Relaxed structures: LaIr3Rh2

In LaIr3Rh2, a fraction x of the Ir atoms was replaced by Co. Every composition used one cell of 12 atoms with 6 of these sites, and the atoms and the lattice relaxed.

LaIr3Rh2 (Cmmm), relaxed in PBEsol (VASP):
{"group": "Cmmm", "cell": {"a": 5.274, "b": 9.125, "c": 4.294}, "sites": [["Ir", "2c", 0, 0.5, 0.5], ["Ir", "4f", 0.25, 0.25, 0.5], ["La", "2a", 0, 0, 0], ["Rh", "4i", 0, 0.3338, 0]]}

LaCo3Rh2 (Cmmm), spin-polarized, relaxed in PBEsol (VASP):
{"group": "Cmmm", "cell": {"a": 4.995, "b": 8.658, "c": 4.204}, "sites": [["Co", "2c", 0, 0.5, 0.5], ["Co", "4f", 0.25, 0.25, 0.5], ["La", "2a", 0, 0, 0], ["Rh", "4i", 0, 0.3334, 0]]}
